Relaxed structures: SnZnS2

Biaxial strain was applied to SnZnS2 in the (010) plane. Positive strain is tensile. Indices refer to the conventional cell of the ordered crystal (Pm). The atoms and the rest of the lattice relaxed, so that the only stress is the imposed one.

SnZnS2 (Pm), unstable to distortion according to a learned potential, relaxed in rev-vdW-DF2 (VASP) (doubtful):
{"group": "Pm", "cell": {"a": 4.343, "b": 3.903, "c": 5.993, "beta": 102.54}, "sites": [["S", "1a", 0.2904, 0, 0.7846], ["S", "1b", 0.798, 0.5, 0.3031], ["Sn", "1b", 0.8564, 0.5, 0.7535], ["Zn", "1a", 0.5551, 0, 0.1588]]}

SnZnS2 (Pm), unstable to distortion according to a learned potential, relaxed in LDA (CP2K):
{"group": "Pm", "cell": {"a": 4.238, "b": 3.823, "c": 5.848, "beta": 102.01}, "sites": [["S", "1a", 0.2908, 0, 0.7828], ["S", "1b", 0.7998, 0.5, 0.3034], ["Sn", "1b", 0.8543, 0.5, 0.7546], ["Zn", "1a", 0.5551, 0, 0.1591]]}

SnZnS2 (Pm), -1.5% biaxial strain in the (010) plane, relaxed in rev-vdW-DF2 (VASP):
{"group": "Pm", "cell": {"a": 4.277, "b": 3.93, "c": 5.903, "beta": 102.52}, "sites": [["S", "1a", 0.2921, 0, 0.7801], ["S", "1b", 0.7998, 0.5, 0.3024], ["Sn", "1b", 0.8539, 0.5, 0.7565], ["Zn", "1a", 0.5543, 0, 0.161]]}

SnZnS2 (Pm), -1.5% biaxial strain in the (010) plane, relaxed in LDA (CP2K):
{"group": "Pm", "cell": {"a": 4.175, "b": 3.851, "c": 5.761, "beta": 102.01}, "sites": [["S", "1a", 0.2916, 0, 0.779], ["S", "1b", 0.8026, 0.5, 0.3022], ["Sn", "1b", 0.8517, 0.5, 0.7569], ["Zn", "1a", 0.5542, 0, 0.1618]]}

SnZnS2 (Pm), -3% biaxial strain in the (010) plane, relaxed in rev-vdW-DF2 (VASP):
{"group": "Pm", "cell": {"a": 4.212, "b": 3.96, "c": 5.813, "beta": 102.52}, "sites": [["S", "1a", 0.2928, 0, 0.7761], ["S", "1b", 0.8027, 0.5, 0.3011], ["Sn", "1b", 0.8507, 0.5, 0.7592], ["Zn", "1a", 0.5538, 0, 0.1636]]}

SnZnS2 (Pm), -3% biaxial strain in the (010) plane, relaxed in LDA (CP2K):
{"group": "Pm", "cell": {"a": 4.111, "b": 3.881, "c": 5.673, "beta": 102.01}, "sites": [["S", "1a", 0.2923, 0, 0.7755], ["S", "1b", 0.8057, 0.5, 0.3004], ["Sn", "1b", 0.8492, 0.5, 0.759], ["Zn", "1a", 0.5528, 0, 0.1651]]}

SnZnS2 (Pm), -4.5% biaxial strain in the (010) plane, relaxed in rev-vdW-DF2 (VASP) (doubtful):
{"group": "Pm", "cell": {"a": 4.147, "b": 3.991, "c": 5.723, "beta": 102.52}, "sites": [["S", "1a", 0.2938, 0, 0.7723], ["S", "1b", 0.8057, 0.5, 0.2993], ["Sn", "1b", 0.8478, 0.5, 0.7616], ["Zn", "1a", 0.5528, 0, 0.1668]]}

SnZnS2 (Pm), -4.5% biaxial strain in the (010) plane, relaxed in LDA (CP2K):
{"group": "Pm", "cell": {"a": 4.048, "b": 3.914, "c": 5.585, "beta": 102.01}, "sites": [["S", "1a", 0.2926, 0, 0.7722], ["S", "1b", 0.8093, 0.5, 0.2981], ["Sn", "1b", 0.8466, 0.5, 0.7608], ["Zn", "1a", 0.5515, 0, 0.1689]]}

SnZnS2 (Pm), -4.5% biaxial strain in the (010) plane, other dimensions held, relaxed in rev-vdW-DF2 (VASP):
{"group": "Pm", "cell": {"a": 4.147, "b": 3.903, "c": 5.723, "beta": 102.52}, "sites": [["S", "1a", 0.2936, 0, 0.772], ["S", "1b", 0.8145, 0.5, 0.3002], ["Sn", "1b", 0.843, 0.5, 0.7612], ["Zn", "1a", 0.549, 0, 0.1665]]}

SnZnS2 (Pm), -4.5% biaxial strain in the (010) plane, other dimensions held, relaxed in LDA (CP2K):
{"group": "Pm", "cell": {"a": 4.048, "b": 3.823, "c": 5.585, "beta": 102.01}, "sites": [["S", "1a", 0.293, 0, 0.7718], ["S", "1b", 0.8185, 0.5, 0.2989], ["Sn", "1b", 0.8425, 0.5, 0.7602], ["Zn", "1a", 0.546, 0, 0.1691]]}
